Crystal record: Ag2GeTe3 (Cmc21)

Ag2GeTe3 was derived from Ag2SiTe3 (Cmc21) by replacing Si by Ge.

How was it computed?
The geometry is from r2SCAN (our DFT code, 500 eV cutoff) under symmetry constraints. Single-point runs followed with the hybrid HSE06 (our DFT code).

Computing times, on virtual CPUs of a shared AMD EPYC server
Method | k-points | One run
r2SCAN (our DFT code) | 4×4×4 | 2.6 min on 1 CPU
r2SCANh (VASP) | 2×2×2 | not given
HSE06 (our DFT code) | 2×2×2 | 73 s on 1 CPU
One run is the wall time to compute the 12-atom cell from scratch, at fixed geometry with those k-points, plus any analysis of its bands, orbitals and charges, which differs between methods.

Spin-orbit coupling is left out of the properties listed below, though the crystal holds Te. For the thermal conductivity, force constants were fitted to randomly displaced supercells, with k-meshes of their own, for the phonons' Boltzmann equation with three-phonon, four-phonon and isotope scattering. The crystal is perfect, ordered and at its 0 K volume, and conduction and scattering by electrons are left out. With r2SCAN or PBEsol, half of about 90 measured crystals came within a fifth and nine in ten within a factor of 2, not counting the softest and most anharmonic, for which no value is given. Heat that tunnels between modes is added, by Wigner's formula. Where a gap was too narrow for Born charges, long-range dipole forces are left out, which in tests changed a value by up to about 10%. A learned potential lacks long-range dipole forces, and is typically 10 to 25% from DFT.

Where are the atoms?
{"space_group": "Cmc21 (No. 36)", "abc_angstrom": [13.332, 7.723, 7.319], "angles": [90, 90, 90], "sites": [["Ge", "4a", 0, 0.3374, 0.025], ["Ag", "8b", 0.3375, 0.3389, 0.0008], ["Te", "4a", 0, 0.6597, 0.153], ["Te", "8b", 0.1613, 0.1803, 0.1226]]}

What does the calculation predict?
Method | Band gap (eV) | Formation energy (eV/atom) | Volume per atom (Å³) | Mean lattice thermal conductivity at 300 K (W/(m K))
r2SCAN | 0.29 | −0.087 | 31.40 | 0.778
HSE06 | 0.69 | n/a | n/a | n/a

The r2SCAN gap is so narrow that the bands may be crossed or inverted.

What is known of its stability?
At 0 K, r2SCAN finds no imaginary vibration at the zone centre.